Relaxed structures: MgCd3S2Se2

In MgCd3S2Se2, every Mg atom was replaced by Be or Zn. Each began in the structure of MgCd3S2Se2, and the atoms and the lattice relaxed within its symmetry.

MgCd3S2Se2 (P3m1), relaxed in revPBE (GPAW):
{"group": "P3m1", "cell": {"a": 4.293, "c": 13.936}, "sites": [["Cd", "1a", 0, 0, 0.2601], ["Cd", "1c", "2/3", "1/3", 0.5042], ["Cd", "1c", "2/3", "1/3", 0.9948], ["Mg", "1a", 0, 0, 0.7411], ["S", "1a", 0, 0, 0.5627], ["S", "1c", "2/3", "1/3", 0.3183], ["Se", "1a", 0, 0, 0.0659], ["Se", "1c", "2/3", "1/3", 0.8012]]}

BeCd3S2Se2 (P3m1), relaxed in PBEsol (VASP):
{"group": "P3m1", "cell": {"a": 4.028, "c": 13.453}, "sites": [["Be", "1a", 0, 0, 0.7375], ["Cd", "1a", 0, 0, 0.2574], ["Cd", "1c", "2/3", "1/3", 0.5135], ["Cd", "1c", "2/3", "1/3", 0.9793], ["S", "1a", 0, 0, 0.5835], ["S", "1c", "2/3", "1/3", 0.3278], ["Se", "1a", 0, 0, 0.0639], ["Se", "1c", "2/3", "1/3", 0.7854]]}

BeCd3S2Se2 (P3m1), relaxed in revPBE (GPAW):
{"group": "P3m1", "cell": {"a": 4.131, "c": 13.712}, "sites": [["Be", "1a", 0, 0, 0.7359], ["Cd", "1a", 0, 0, 0.258], ["Cd", "1c", "2/3", "1/3", 0.5142], ["Cd", "1c", "2/3", "1/3", 0.9804], ["S", "1a", 0, 0, 0.5831], ["S", "1c", "2/3", "1/3", 0.3278], ["Se", "1a", 0, 0, 0.0635], ["Se", "1c", "2/3", "1/3", 0.7854]]}

ZnCd3S2Se2 (P3m1), relaxed in PBEsol (VASP):
{"group": "P3m1", "cell": {"a": 4.128, "c": 13.566}, "sites": [["Cd", "1a", 0, 0, 0.2594], ["Cd", "1c", "2/3", "1/3", 0.5075], ["Cd", "1c", "2/3", "1/3", 0.9893], ["S", "1a", 0, 0, 0.5692], ["S", "1c", "2/3", "1/3", 0.3214], ["Se", "1a", 0, 0, 0.0655], ["Se", "1c", "2/3", "1/3", 0.7955], ["Zn", "1a", 0, 0, 0.7404]]}
